Trigonal Y2CeH9 from first principles

This crystal was modelled from La2CeH9 (P-3m1; itself made from LaH3 by substitution) by replacing La by Y.

Method
VASP relaxed the cell in PBEsol, with PBE PAW potentials (H, Y_sv, Ce), a 520 eV cutoff, Gaussian smearing of 0.1 eV. That geometry also served for r2SCAN (VASP). A copy was also relaxed with the machine-learned potential MACE-MPA-0.

Computing times, on virtual CPUs of a shared server
Method | k-points | One run
PBEsol (VASP) | 9×9×3 | 2.8 min on 4 CPUs
r2SCAN (VASP) | 9×9×3 | 11 min on 4 CPUs
MACE-MPA-0 | n/a | under 1 s on 1 CPU
One run is the wall time to compute the 12-atom cell from scratch, at fixed geometry with those k-points, plus any analysis of its bands, orbitals and charges, which differs between methods.

PBEsol: The 4f electrons are frozen in the core as in Lu3+, so there are no 4f levels or moments; without U the 4f levels lie too near the Fermi level. r2SCAN: The 4f electrons are frozen in the core as in Lu3+, so there are no 4f levels or moments. The spins were started parallel, and another order may lie lower.

Structure
data_Y2CeH9
_symmetry_space_group_name_H-M 'P-3m1'
_symmetry_Int_Tables_number 164
_cell_length_a 3.648
_cell_length_b 3.648
_cell_length_c 9.055
_cell_angle_alpha 90
_cell_angle_beta 90
_cell_angle_gamma 120
loop_
_atom_site_label
_atom_site_fract_x
_atom_site_fract_y
_atom_site_fract_z
H1 0.3333 0.6667 0.1543
H2 0.6667 0.3333 0.0991
H3 0 0 0.2566
H4 0 0 0.5
H5 0.3333 0.6667 0.4142
Y1 0.6667 0.3333 0.3388
Ce1 0 0 0

Properties
Formation energy (eV/atom): PBEsol gives −0.610, MACE-MPA-0 gives −0.625
Spin moment per atom (μB): PBEsol gives 0.09, r2SCAN gives 0.09
Volume per atom (Å³): PBEsol gives 8.70, MACE-MPA-0 gives 9.07
Bulk modulus (GPa): MACE-MPA-0 gives 93

It has no band gap in PBEsol, and the states at the Fermi level are mainly Ce f.

Stability
At 0 K, MACE-MPA-0 finds no imaginary vibration in a supercell of 48 atoms.